In3Ga4AlSb8 (Pm)

This crystal was modelled from In3Ga4AlP8 (Pm; itself made from InP by substitution) by replacing P by Sb.

The DFT code relaxed the cell in PBE, with the DFT code's soft PAW datasets, plane waves to 420 eV, Gaussian smearing of 0.02 eV. A copy was also relaxed with the machine-learned potential PET-OMat-S and r2SCAN+rVV10.

Computing times, on virtual CPUs of a shared Intel Xeon (Granite Rapids) server
Method | k-points | One run
PBE | 4×7×2 | 5 min on 2 CPUs
r2SCAN+rVV10 | 4×7×2 | 2.8 min on 4 CPUs
PET-OMat-S | n/a | under 1 s on 1 CPU
One run is the wall time to compute the 16-atom cell from scratch, at fixed geometry with those k-points, plus any analysis of its bands, orbitals and charges, which differs between methods.

The crystal is monoclinic (Pm). Its primitive cell in POSCAR format:
In3Ga4AlSb8
1.0
-7.8183 0 -0.0061
0 4.5018 0
2.5947 0 -14.7134
Al Sb Ga In
1 8 4 3
Direct
0.7559 0 0.2517
0.5774 0.5 0.1939
0.8262 0 0.4365
0.0603 0.5 0.6865
0.2971 0 0.9319
0.0472 0 0.1782
0.3006 0.5 0.4411
0.566 0 0.6978
0.8227 0.5 0.9337
0.9962 0 0.9953
0.7537 0.5 0.7515
0.999 0.5 0.5025
0.245 0 0.7481
0.2461 0.5 0.2482
0.5054 0 0.504
0.5012 0.5 0.9991

Al has 4 Sb at 2.69 to 2.72 Å; In has 4 Sb at 2.83 to 2.87 Å; Ga has 4 Sb at 2.67 to 2.75 Å.

At 0 K, PET-OMat-S finds no imaginary vibration in a supercell of 64 atoms.

Method | Band gap (eV) | Formation energy (eV/atom) | Volume per atom (Å³) | Bulk modulus (GPa)
PBE | 0.00 | −0.137 | 32.37 | n/a
PET-OMat-S | n/a | −0.119 | 32.40 | 41
r2SCAN+rVV10 | 0.24 | −0.194 | 30.76 | n/a

It has no band gap in PBE.